Relaxed structures: Pd5Cu3

The crystal structure of Pd5Cu3 was changed from P4/mmm to C2/m or P63/mcm. The composition was held, and the atoms and the lattice relaxed within each structure's symmetry.

Pd5Cu3 (P4/mmm), relaxed in r2SCAN+D3(BJ)-ATM (our DFT code):
{"group": "P4/mmm", "cell": {"a": 2.74, "c": 14.467}, "sites": [["Cu", "1a", 0, 0, 0], ["Cu", "2h", 0.5, 0.5, 0.3793], ["Pd", "1b", 0, 0, 0.5], ["Pd", "2g", 0, 0, 0.2589], ["Pd", "2h", 0.5, 0.5, 0.1204]]}

Pd5Cu3 (P4/mmm), relaxed in HSE06 (our DFT code):
{"group": "P4/mmm", "cell": {"a": 2.739, "c": 14.793}, "sites": [["Cu", "1a", 0, 0, 0], ["Cu", "2h", 0.5, 0.5, 0.3787], ["Pd", "1b", 0, 0, 0.5], ["Pd", "2g", 0, 0, 0.2581], ["Pd", "2h", 0.5, 0.5, 0.1209]]}

Pd5Cu3 (C2/m), relaxed in r2SCAN (our DFT code):
{"group": "C2/m", "cell": {"a": 4.844, "b": 13.562, "c": 7.191, "beta": 109.27}, "sites": [["Cu", "4g", 0, 0.1698, 0], ["Cu", "4h", 0, 0.2536, 0.5], ["Cu", "4i", 0.1212, 0.5, 0.3408], ["Pd", "4i", 0.2372, 0, 0.9731], ["Pd", "8j", 0.093, 0.326, 0.1998], ["Pd", "8j", 0.1574, 0.1008, 0.351]]}

Pd5Cu3 (C2/m), relaxed in PBEsol (VASP):
{"group": "C2/m", "cell": {"a": 4.802, "b": 13.481, "c": 7.151, "beta": 109.24}, "sites": [["Cu", "4g", 0, 0.1698, 0], ["Cu", "4h", 0, 0.2539, 0.5], ["Cu", "4i", 0.121, 0.5, 0.3409], ["Pd", "4i", 0.2368, 0, 0.9723], ["Pd", "8j", 0.0919, 0.3263, 0.1991], ["Pd", "8j", 0.1555, 0.1005, 0.3506]]}

Pd5Cu3 (C2/m), relaxed in r2SCAN+D3(BJ)-ATM (our DFT code):
{"group": "C2/m", "cell": {"a": 4.83, "b": 13.523, "c": 7.172, "beta": 109.28}, "sites": [["Cu", "4g", 0, 0.1698, 0], ["Cu", "4h", 0, 0.2537, 0.5], ["Cu", "4i", 0.1213, 0.5, 0.3408], ["Pd", "4i", 0.2371, 0, 0.973], ["Pd", "8j", 0.0927, 0.326, 0.1998], ["Pd", "8j", 0.1571, 0.1008, 0.3511]]}

Pd5Cu3 (C2/m), relaxed in HSE06 (our DFT code):
{"group": "C2/m", "cell": {"a": 4.856, "b": 13.653, "c": 7.235, "beta": 109.26}, "sites": [["Cu", "4g", 0, 0.1709, 0], ["Cu", "4h", 0, 0.2523, 0.5], ["Cu", "4i", 0.1424, 0.5, 0.3423], ["Pd", "4i", 0.2426, 0, 0.9848], ["Pd", "8j", 0.0958, 0.3269, 0.1997], ["Pd", "8j", 0.1621, 0.1002, 0.3473]]}

Pd5Cu3 (P63/mcm), unstable to distortion according to a learned potential, relaxed in r2SCAN (our DFT code):
{"group": "P6_3/mcm", "cell": {"a": 7.211, "c": 5.007}, "sites": [["Cu", "6g", 0, 0.4052, 0.25], ["Pd", "4d", "1/3", "2/3", 0], ["Pd", "6g", 0, 0.2323, 0.75]]}

Pd5Cu3 (P63/mcm), unstable to distortion according to a learned potential, relaxed in PBEsol (VASP):
{"group": "P6_3/mcm", "cell": {"a": 7.169, "c": 4.962}, "sites": [["Cu", "6g", 0, 0.4055, 0.25], ["Pd", "4d", "1/3", "2/3", 0], ["Pd", "6g", 0, 0.2309, 0.75]]}

Pd5Cu3 (P63/mcm), unstable to distortion according to a learned potential, relaxed in r2SCAN+D3(BJ)-ATM (our DFT code):
{"group": "P6_3/mcm", "cell": {"a": 7.19, "c": 4.993}, "sites": [["Cu", "6g", 0, 0.4053, 0.25], ["Pd", "4d", "1/3", "2/3", 0], ["Pd", "6g", 0, 0.232, 0.75]]}

Pd5Cu3 (P63/mcm), unstable to distortion according to a learned potential, relaxed in HSE06 (our DFT code):
{"group": "P6_3/mcm", "cell": {"a": 7.272, "c": 5.003}, "sites": [["Cu", "6g", 0, 0.4041, 0.25], ["Pd", "4d", "1/3", "2/3", 0], ["Pd", "6g", 0, 0.2336, 0.75]]}
